Crystal record: Ni2Ag3Cu2 (C2/m)

Ni2Ag3Cu2 was modelled from Co2Ag3Cu2 (C2/m; itself made from Ag by substitution) by replacing Co by Ni.

Structure relaxed by PBEsol in the program VASP. Relaxed separately: the machine-learned potential MACE-MPA-0.

Computing times, on virtual CPUs of a shared Intel Xeon server
Method | k-points | One run
PBEsol (VASP) | 10×10×6 | not given
r2SCAN (VASP) | 10×10×6 | not given
TM (VASP) | 10×10×6 | not given
MACE-MPA-0 | n/a | under 1 s on 1 CPU
PBEsol+DMFT (w2dynamics) | 10×10×6 | 11 min on 8 CPUs
One run is the wall time to compute the 7-atom cell from scratch, at fixed geometry with those k-points, plus any analysis of its bands, orbitals and charges, which differs between methods. DMFT's k-points and times are for primitive cells, which can have fewer atoms, and one run covers its bands and all the iterations of its loop.

The properties listed below are for a state with no moment on Ni. The density of states is a broadened average over interpolated bands, and can be 20% or more from the value at the Fermi level itself.

The crystal is monoclinic (C2/m). Its primitive cell in extended XYZ format, in Å:
7
Lattice="4.2431 -1.87 0.0564 4.2431 1.87 0.0564 -0.7699 0 5.8758" pbc="T T T"
Ni 7.629 0 1.948
Ni 0.087 0 4.04
Cu 5.051 0 2.625
Cu 2.665 0 3.364
Ag 1.691 0 0.982
Ag 6.025 0 5.007
Ag 4.243 0 0.056

Method | Formation energy (eV/atom) | Volume per atom (Å³) | Bulk modulus (GPa) | Density of states at E_F (states/eV per atom)
PBEsol | 0.149 | 13.34 | n/a | 0.51
MACE-MPA-0 | 0.164 | 14.29 | 112 | n/a

It has no band gap in PBEsol, and the states at the Fermi level are mainly Ni d. Dynamical mean-field theory (PBEsol+DMFT in w2dynamics; U = 8.5 eV and J = 0.93 eV on Ni d) describes the paramagnet at 600 K. Such results depend on U and J. The paramagnet is a Fermi liquid. It has a mass enhancement of 1.8 and no large unscreened d moment.

At 0 K, MACE-MPA-0 finds no imaginary vibration in a supercell of 56 atoms. In PBEsol it is unstable against its elements.